Relaxed structures: ZnTlGaO4

In ZnTlGaO4, one Zn atom in 4 was replaced by Fe or Au. All runs used one cell of 28 atoms, in which the atoms and the lattice relaxed.

Fe substituting for Zn in ZnTlGaO4 (R3m), 1 in 4, spin-polarized, relaxed in PBEsol (VASP):
{"group": "R3m", "cell": {"a": 6.802, "c": 25.928}, "sites": [["Fe", "3a", 0, 0, 0.2143], ["Ga", "3a", 0, 0, 0.7887], ["Ga", "9b", 0.1674, 0.3348, 0.121], ["O", "3a", 0, 0, 0.1262], ["O", "3a", 0, 0, 0.2877], ["O", "3a", 0, 0, 0.7154], ["O", "3a", 0, 0, 0.8638], ["O", "9b", 0.0018, 0.5009, 0.2914], ["O", "9b", 0.0036, 0.5018, 0.1262], ["O", "9b", 0.0086, 0.5043, 0.8646], ["O", "9b", 0.1668, 0.3336, 0.0472], ["Tl", "3a", 0, 0, 0.0008], ["Tl", "9b", 0.1671, 0.3342, 0.3351], ["Zn", "9b", 0.1675, 0.3351, 0.549]]}

Au substituting for Zn in ZnTlGaO4 (R3m), 1 in 4, spin-polarized, relaxed in PBEsol (VASP):
{"group": "R3m", "cell": {"a": 6.881, "c": 25.836}, "sites": [["Au", "3a", 0, 0, 0.7869], ["Ga", "3a", 0, 0, 0.2123], ["Ga", "9b", 0.0116, 0.5058, 0.212], ["O", "3a", 0, 0, 0.1362], ["O", "3a", 0, 0, 0.2872], ["O", "3a", 0, 0, 0.7078], ["O", "3a", 0, 0, 0.8684], ["O", "9b", 0.0001, 0.5001, 0.7069], ["O", "9b", 0.0046, 0.5023, 0.8788], ["O", "9b", 0.036, 0.518, 0.1376], ["O", "9b", 0.1696, 0.3393, 0.619], ["Tl", "3a", 0, 0, 0.9995], ["Tl", "9b", 0.0017, 0.5008, 0.9965], ["Zn", "9b", 0.0051, 0.5026, 0.783]]}
